Computed properties of Ba2FePbN6 (P4/mmm)

This crystal was modelled from Ba2FePbO6 (P4/mmm) by replacing O by N.

PBEsol: plane-wave DFT (VASP), gave the structure

Computing times, on virtual CPUs of a shared Intel Xeon server
Method | k-points | One run
PBEsol (VASP) | 8×8×4 | not given
HSE06 (VASP) | 4×4×2 | not given
PBEsol+DMFT (w2dynamics) | 8×8×4 | 25 min on 8 CPUs
One run is the wall time to compute the 10-atom cell from scratch, at fixed geometry with those k-points, plus any analysis of its bands, orbitals and charges, which differs between methods. DMFT's k-points and times are for primitive cells, which can have fewer atoms, and one run covers its bands and all the iterations of its loop.

A machine-learned potential finds that this structure, once disturbed, distorts and gains at least 499 meV per atom. The density of states is a broadened average over interpolated bands, and can be 20% or more from the value at the Fermi level itself. The spins were started parallel, and another order may lie lower.

Formation energy (eV/atom): PBEsol gives 0.601
Spin moment per atom (μB): PBEsol gives 0.34
Volume per atom (Å³): PBEsol gives 14.62
Density of states at E_F (states/eV per atom): PBEsol gives 0.52

It has no band gap in PBEsol, and the states at the Fermi level are mainly N p. Dynamical mean-field theory (PBEsol+DMFT in w2dynamics; U = 7.2 eV and J = 0.82 eV on Fe d; a static U of 6 eV on N p) describes the paramagnet at 600 K. Such results depend on U and J, and some true Mott insulators stay metals. The paramagnet is a bad metal, in which d electrons of Fe scatter too strongly to form quasiparticles, so it has no mass enhancement. It has unscreened d moments of up to 1.2 μB.

In PBEsol it is unstable against its elements.

The crystal is tetragonal (P4/mmm). Its primitive cell in extended XYZ format, in Å:
10
Lattice="4.2019 0 0 0 4.2019 0 0 0 8.2833" pbc="T T T"
N 0 2.101 4.142
N 2.101 0 4.142
N 0 2.101 0
N 2.101 0 0
N 2.101 2.101 2.435
N 2.101 2.101 5.848
Fe 2.101 2.101 4.142
Ba 0 0 2.149
Ba 0 0 6.134
Pb 2.101 2.101 0